Relaxed structures: NaO

In NaO, one O atom in 16 was replaced by N or S. All runs used one cell of 32 atoms, in which the atoms and the lattice relaxed.

NaO (P63/mmc), relaxed in r2SCAN (our DFT code):
{"group": "P6_3/mmc", "cell": {"a": 3.68, "c": 8.32}, "sites": [["Na", "2a", 0, 0, 0], ["Na", "2d", "1/3", "2/3", 0.75], ["O", "4f", "1/3", "2/3", 0.1569]]}

NaO (P63/mmc), relaxed in r2SCAN+D3(BJ) (our DFT code):
{"group": "P6_3/mmc", "cell": {"a": 3.658, "c": 8.212}, "sites": [["Na", "2a", 0, 0, 0], ["Na", "2c", "1/3", "2/3", 0.25], ["O", "4f", "1/3", "2/3", 0.6558]]}

NaO (P63/mmc), relaxed in MS1 (VASP):
{"group": "P6_3/mmc", "cell": {"a": 3.689, "c": 8.38}, "sites": [["Na", "2a", 0, 0, 0], ["Na", "2c", "1/3", "2/3", 0.25], ["O", "4f", "1/3", "2/3", 0.6553]]}

N substituting for O in NaO (P63/mmc), 1 in 16, spin-polarized, relaxed in r2SCAN (our DFT code):
{"group": "P3m1", "cell": {"a": 7.39, "c": 8.354}, "sites": [["N", "1a", 0, 0, 0.6669], ["Na", "1a", 0, 0, 0.2501], ["Na", "1b", "1/3", "2/3", 0.005], ["Na", "1b", "1/3", "2/3", 0.4964], ["Na", "1c", "2/3", "1/3", 0.7485], ["Na", "3d", 0.1718, 0.3436, 0.7523], ["Na", "3d", 0.3329, 0.1665, 0.4991], ["Na", "3d", 0.3353, 0.1677, 0.0008], ["Na", "3d", 0.5002, 0.0005, 0.2493], ["O", "1a", 0, 0, 0.8368], ["O", "1c", "2/3", "1/3", 0.157], ["O", "1c", "2/3", "1/3", 0.3424], ["O", "3d", 0.1669, 0.3339, 0.1544], ["O", "3d", 0.1671, 0.3341, 0.3403], ["O", "3d", 0.5003, 0.0005, 0.6586], ["O", "3d", 0.5009, 0.0019, 0.8442]]}

N substituting for O in NaO (P63/mmc), 1 in 16, spin-polarized, relaxed in PBEsol (our DFT code):
{"group": "P3m1", "cell": {"a": 7.429, "c": 8.39}, "sites": [["N", "1a", 0, 0, 0.6673], ["Na", "1a", 0, 0, 0.2499], ["Na", "1b", "1/3", "2/3", 0.0055], ["Na", "1b", "1/3", "2/3", 0.496], ["Na", "1c", "2/3", "1/3", 0.748], ["Na", "3d", 0.1718, 0.3436, 0.7517], ["Na", "3d", 0.3315, 0.1657, 0.4995], ["Na", "3d", 0.3364, 0.1682, 0.0014], ["Na", "3d", 0.5003, 0.0006, 0.2498], ["O", "1a", 0, 0, 0.8353], ["O", "1c", "2/3", "1/3", 0.158], ["O", "1c", "2/3", "1/3", 0.3415], ["O", "3d", 0.167, 0.334, 0.3391], ["O", "3d", 0.167, 0.334, 0.155], ["O", "3d", 0.5003, 0.0006, 0.6597], ["O", "3d", 0.5009, 0.0018, 0.8434]]}

N substituting for O in NaO (P63/mmc), 1 in 16, spin-polarized, relaxed in r2SCAN+D3(BJ) (our DFT code):
{"group": "P3m1", "cell": {"a": 7.346, "c": 8.24}, "sites": [["N", "1a", 0, 0, 0.6663], ["Na", "1a", 0, 0, 0.2503], ["Na", "1b", "1/3", "2/3", 0.0046], ["Na", "1b", "1/3", "2/3", 0.4967], ["Na", "1c", "2/3", "1/3", 0.7485], ["Na", "3d", 0.1717, 0.3433, 0.7525], ["Na", "3d", 0.3333, 0.1667, 0.4988], ["Na", "3d", 0.335, 0.1675, 0.0008], ["Na", "3d", 0.5002, 0.0004, 0.2492], ["O", "1a", 0, 0, 0.8386], ["O", "1c", "2/3", "1/3", 0.1559], ["O", "1c", "2/3", "1/3", 0.3436], ["O", "3d", 0.1669, 0.3338, 0.1532], ["O", "3d", 0.167, 0.334, 0.3416], ["O", "3d", 0.5002, 0.0004, 0.6572], ["O", "3d", 0.5009, 0.0019, 0.8453]]}

S substituting for O in NaO (P63/mmc), 1 in 16, relaxed in r2SCAN (our DFT code):
{"group": "P3m1", "cell": {"a": 7.486, "c": 8.467}, "sites": [["Na", "1a", 0, 0, 0.2549], ["Na", "1b", "1/3", "2/3", 0.0125], ["Na", "1b", "1/3", "2/3", 0.4907], ["Na", "1c", "2/3", "1/3", 0.7628], ["Na", "3d", 0.1795, 0.359, 0.7611], ["Na", "3d", 0.3256, 0.1628, 0.9991], ["Na", "3d", 0.362, 0.181, 0.4954], ["Na", "3d", 0.5002, 0.0004, 0.241], ["O", "1a", 0, 0, 0.8511], ["O", "1c", "2/3", "1/3", 0.1552], ["O", "1c", "2/3", "1/3", 0.3374], ["O", "3d", 0.1674, 0.3348, 0.1518], ["O", "3d", 0.1689, 0.3377, 0.3347], ["O", "3d", 0.5018, 0.0037, 0.8485], ["O", "3d", 0.502, 0.0041, 0.6649], ["S", "1a", 0, 0, 0.6461]]}

S substituting for O in NaO (P63/mmc), 1 in 16, relaxed in PBEsol (our DFT code):
{"group": "P3m1", "cell": {"a": 7.525, "c": 8.491}, "sites": [["Na", "1a", 0, 0, 0.2567], ["Na", "1b", "1/3", "2/3", 0.0126], ["Na", "1b", "1/3", "2/3", 0.489], ["Na", "1c", "2/3", "1/3", 0.7641], ["Na", "3d", 0.1795, 0.3589, 0.7594], ["Na", "3d", 0.3244, 0.1622, 0.9991], ["Na", "3d", 0.3625, 0.1813, 0.4965], ["Na", "3d", 0.5004, 0.0008, 0.2411], ["O", "1a", 0, 0, 0.8493], ["O", "1c", "2/3", "1/3", 0.157], ["O", "1c", "2/3", "1/3", 0.3377], ["O", "3d", 0.1674, 0.3349, 0.1528], ["O", "3d", 0.1689, 0.3378, 0.334], ["O", "3d", 0.5016, 0.0032, 0.8476], ["O", "3d", 0.5024, 0.0048, 0.6657], ["S", "1a", 0, 0, 0.6448]]}

S substituting for O in NaO (P63/mmc), 1 in 16, relaxed in r2SCAN+D3(BJ) (our DFT code):
{"group": "P3m1", "cell": {"a": 7.439, "c": 8.354}, "sites": [["Na", "1a", 0, 0, 0.2541], ["Na", "1b", "1/3", "2/3", 0.0119], ["Na", "1b", "1/3", "2/3", 0.4926], ["Na", "1c", "2/3", "1/3", 0.7624], ["Na", "3d", 0.1791, 0.3582, 0.7622], ["Na", "3d", 0.3265, 0.1633, 0.9992], ["Na", "3d", 0.3618, 0.1809, 0.4944], ["Na", "3d", 0.5, 0.0001, 0.2408], ["O", "1a", 0, 0, 0.8527], ["O", "1c", "2/3", "1/3", 0.1526], ["O", "1c", "2/3", "1/3", 0.337], ["O", "3d", 0.1673, 0.3345, 0.1509], ["O", "3d", 0.1687, 0.3373, 0.3362], ["O", "3d", 0.5018, 0.0037, 0.6637], ["O", "3d", 0.5019, 0.0038, 0.8497], ["S", "1a", 0, 0, 0.6451]]}
